Relaxed structures: Mn2As

A uniaxial stress strained Mn2As along [100]. Positive strain is tensile. The atoms and the rest of the lattice relaxed, so that the only stress is the imposed one.

Mn2As (P4/nmm), spin-polarized, relaxed in HSE06:
{"group": "P4/nmm", "origin": 2, "cell": {"a": 3.932, "c": 6.904}, "sites": [["As", "2c", 0.25, 0.25, 0.2767], ["Mn", "2a", 0.25, 0.75, 0], ["Mn", "2c", 0.25, 0.25, 0.6625]]}

Mn2As (P4/nmm), +1% uniaxial strain along [100], spin-polarized, relaxed in r2SCAN:
{"group": "Pmmn", "origin": 2, "cell": {"a": 3.779, "b": 3.828, "c": 6.509}, "sites": [["As", "2b", 0.25, 0.75, 0.7255], ["Mn", "2a", 0.25, 0.25, 0.9998], ["Mn", "2b", 0.25, 0.75, 0.3316]]}

Mn2As (P4/nmm), +1% uniaxial strain along [100], spin-polarized, relaxed in PBEsol:
{"group": "Pmmn", "origin": 2, "cell": {"a": 3.516, "b": 3.579, "c": 6.234}, "sites": [["As", "2b", 0.25, 0.75, 0.7372], ["Mn", "2a", 0.25, 0.25, 0.9985], ["Mn", "2b", 0.25, 0.75, 0.353]]}

Mn2As (P4/nmm), +1% uniaxial strain along [100], spin-polarized, relaxed in HSE06:
{"group": "Pmmn", "origin": 2, "cell": {"a": 3.919, "b": 3.972, "c": 6.891}, "sites": [["As", "2b", 0.25, 0.75, 0.7236], ["Mn", "2a", 0.25, 0.25, 0.0001], ["Mn", "2b", 0.25, 0.75, 0.3376]]}

Mn2As (P4/nmm), +2% uniaxial strain along [100], spin-polarized, relaxed in r2SCAN:
{"group": "Pmmn", "origin": 2, "cell": {"a": 3.765, "b": 3.866, "c": 6.503}, "sites": [["As", "2b", 0.25, 0.75, 0.7257], ["Mn", "2a", 0.25, 0.25, 0.9994], ["Mn", "2b", 0.25, 0.75, 0.3313]]}

Mn2As (P4/nmm), +2% uniaxial strain along [100], spin-polarized, relaxed in PBEsol:
{"group": "Pmmn", "origin": 2, "cell": {"a": 3.488, "b": 3.614, "c": 6.23}, "sites": [["As", "2b", 0.25, 0.75, 0.7373], ["Mn", "2a", 0.25, 0.25, 0.9969], ["Mn", "2b", 0.25, 0.75, 0.3527]]}

Mn2As (P4/nmm), +2% uniaxial strain along [100], spin-polarized, relaxed in HSE06:
{"group": "Pmmn", "origin": 2, "cell": {"a": 3.909, "b": 4.011, "c": 6.876}, "sites": [["As", "2b", 0.25, 0.75, 0.7238], ["Mn", "2a", 0.25, 0.25, 0.0001], ["Mn", "2b", 0.25, 0.75, 0.3374]]}

Mn2As (P4/nmm), +3% uniaxial strain along [100], spin-polarized, relaxed in r2SCAN:
{"group": "Pmmn", "origin": 2, "cell": {"a": 3.751, "b": 3.904, "c": 6.499}, "sites": [["As", "2b", 0.25, 0.75, 0.7258], ["Mn", "2a", 0.25, 0.25, 0.999], ["Mn", "2b", 0.25, 0.75, 0.3312]]}

Mn2As (P4/nmm), +3% uniaxial strain along [100], spin-polarized, relaxed in PBEsol:
{"group": "Pmmn", "origin": 2, "cell": {"a": 3.46, "b": 3.65, "c": 6.226}, "sites": [["As", "2b", 0.25, 0.75, 0.7374], ["Mn", "2a", 0.25, 0.25, 0.9955], ["Mn", "2b", 0.25, 0.75, 0.3524]]}

Mn2As (P4/nmm), +3% uniaxial strain along [100], spin-polarized, relaxed in HSE06:
{"group": "Pmmn", "origin": 2, "cell": {"a": 3.899, "b": 4.051, "c": 6.863}, "sites": [["As", "2b", 0.25, 0.75, 0.7241], ["Mn", "2a", 0.25, 0.25, 0.0002], ["Mn", "2b", 0.25, 0.75, 0.3375]]}

Mn2As (P4/nmm), +3% uniaxial strain along [100], other dimensions held, spin-polarized, relaxed in r2SCAN:
{"group": "Pmmn", "origin": 2, "cell": {"a": 3.79, "b": 3.904, "c": 6.518}, "sites": [["As", "2b", 0.25, 0.75, 0.7261], ["Mn", "2a", 0.25, 0.25, 0.9989], ["Mn", "2b", 0.25, 0.75, 0.3308]]}

Mn2As (P4/nmm), +3% uniaxial strain along [100], other dimensions held, spin-polarized, relaxed in PBEsol:
{"group": "Pmmn", "origin": 2, "cell": {"a": 3.543, "b": 3.65, "c": 6.239}, "sites": [["As", "2b", 0.25, 0.75, 0.7386], ["Mn", "2a", 0.25, 0.25, 0.9975], ["Mn", "2b", 0.25, 0.75, 0.3509]]}

Mn2As (P4/nmm), +3% uniaxial strain along [100], other dimensions held, spin-polarized, relaxed in HSE06:
{"group": "Pmmn", "origin": 2, "cell": {"a": 3.933, "b": 4.051, "c": 6.9}, "sites": [["As", "2b", 0.25, 0.75, 0.7244], ["Mn", "2a", 0.25, 0.25, 0], ["Mn", "2b", 0.25, 0.75, 0.3375]]}
